Relaxed structures: MnNiTi2O6

Shear strain was applied to MnNiTi2O6 between [11-20] and [0001]. The strain is the decrease of the right angle between them, in hundredths of a radian. Only the atoms relaxed in the strained cells.

MnNiTi2O6 (R3), +1.12% shear strain between [11-20] and [0001], spin-polarized, relaxed in PBE (VASP):
10
Lattice="2.5219 -4.6778 -1.4712 -0.0263 -4.6921 2.9424 -2.5745 -4.7064 -1.4712" pbc="T T T"
O -1.035 -8.181 -1.565
O 0.797 -5.925 -1.607
O 1.808 -8.16 -0.077
Ti -0.07 -12.04 0
Mn -0.044 -9.094 -0.001
Ni -0.03 -4.921 0.001
Ti -0.01 -2.02 0
O -1.845 -5.944 0.077
O 0.933 -5.927 1.53
O -0.897 -8.179 1.643

MnNiTi2O6 (R3), +2.25% shear strain between [11-20] and [0001], spin-polarized, relaxed in PBE (VASP):
10
Lattice="2.4954 -4.6634 -1.4712 -0.0528 -4.6921 2.9424 -2.601 -4.7208 -1.4712" pbc="T T T"
O -1.077 -8.188 -1.566
O 0.756 -5.919 -1.609
O 1.764 -8.146 -0.076
Ti -0.141 -12.04 -0.001
Mn -0.088 -9.093 -0.002
Ni -0.06 -4.921 0.002
Ti -0.02 -2.02 0.001
O -1.881 -5.956 0.076
O 0.893 -5.922 1.532
O -0.938 -8.185 1.644

MnNiTi2O6 (R3), +3.38% shear strain between [11-20] and [0001], spin-polarized, relaxed in PBE (VASP):
10
Lattice="2.4689 -4.649 -1.4712 -0.0793 -4.6921 2.9424 -2.6275 -4.7352 -1.4712" pbc="T T T"
O -1.119 -8.195 -1.568
O 0.716 -5.913 -1.611
O 1.721 -8.132 -0.074
Ti -0.212 -12.04 -0.001
Mn -0.131 -9.091 -0.003
Ni -0.09 -4.923 0.003
Ti -0.031 -2.02 0.001
O -1.918 -5.968 0.076
O 0.852 -5.918 1.534
O -0.978 -8.191 1.645
